Relaxed structures: InAlN2

In InAlN2, one N atom in 14 (next to 1 Al and 3 In) was replaced by C, O or Se. All runs used one cell of 28 atoms, in which the atoms and the lattice relaxed.

C substituting for N (next to 1 Al and 3 In) in InAlN2 (R3m), 1 in 14, spin-polarized, relaxed in r2SCAN (VASP):
{"group": "R3", "cell": {"a": 8.729, "c": 16.564}, "sites": [["Al", "3a", 0, 0, 0.4315], ["Al", "9b", 0.0483, 0.8101, 0.0941], ["Al", "9b", 0.1429, 0.4279, 0.4273], ["C", "3a", 0, 0, 0.3153], ["In", "3a", 0, 0, 0.926], ["In", "9b", 0.0476, 0.808, 0.5947], ["In", "9b", 0.1426, 0.4289, 0.9254], ["N", "3a", 0, 0, 0.7943], ["N", "9b", 0.0476, 0.8077, 0.4633], ["N", "9b", 0.049, 0.8117, 0.9814], ["N", "9b", 0.1416, 0.4269, 0.7934], ["N", "9b", 0.1433, 0.4291, 0.3147]]}

O substituting for N (next to 1 Al and 3 In) in InAlN2 (R3m), 1 in 14, relaxed in r2SCAN (VASP):
{"group": "R3", "cell": {"a": 8.715, "c": 16.561}, "sites": [["Al", "3a", 0, 0, 0.861], ["Al", "9b", 0.0487, 0.8098, 0.5224], ["Al", "9b", 0.1433, 0.4285, 0.8555], ["In", "3a", 0, 0, 0.3559], ["In", "9b", 0.0485, 0.8094, 0.0227], ["In", "9b", 0.1426, 0.4288, 0.3538], ["N", "3a", 0, 0, 0.2229], ["N", "9b", 0.0479, 0.8103, 0.89], ["N", "9b", 0.0509, 0.81, 0.4099], ["N", "9b", 0.1421, 0.4259, 0.7432], ["N", "9b", 0.1433, 0.4283, 0.2218], ["O", "3a", 0, 0, 0.7517]]}

Se substituting for N (next to 1 Al and 3 In) in InAlN2 (R3m), 1 in 14, relaxed in r2SCAN (VASP):
{"group": "R3", "cell": {"a": 8.861, "c": 16.873}, "sites": [["Al", "3a", 0, 0, 0.5501], ["Al", "9b", 0.0485, 0.237, 0.2405], ["Al", "9b", 0.1437, 0.7158, 0.573], ["In", "3a", 0, 0, 0.0723], ["In", "9b", 0.0538, 0.4431, 0.4159], ["In", "9b", 0.1361, 0.7073, 0.0691], ["N", "3a", 0, 0, 0.2063], ["N", "9b", 0.0429, 0.2343, 0.3511], ["N", "9b", 0.0485, 0.2409, 0.8759], ["N", "9b", 0.1401, 0.7128, 0.2014], ["N", "9b", 0.1438, 0.7124, 0.6838], ["Se", "3a", 0, 0, 0.6891]]}

Se substituting for N (next to 1 Al and 3 In) in InAlN2 (R3m), 1 in 14, relaxed in PBEsol (VASP):
{"group": "R3", "cell": {"a": 8.856, "c": 16.828}, "sites": [["Al", "3a", 0, 0, 0.2631], ["Al", "9b", 0.0488, 0.2372, 0.9545], ["Al", "9b", 0.1437, 0.7157, 0.2871], ["In", "3a", 0, 0, 0.7869], ["In", "9b", 0.0543, 0.4436, 0.1303], ["In", "9b", 0.1361, 0.7072, 0.7835], ["N", "3a", 0, 0, 0.9204], ["N", "9b", 0.0427, 0.2344, 0.0658], ["N", "9b", 0.0484, 0.2408, 0.5902], ["N", "9b", 0.1398, 0.713, 0.9156], ["N", "9b", 0.1438, 0.7124, 0.3986], ["Se", "3a", 0, 0, 0.4028]]}
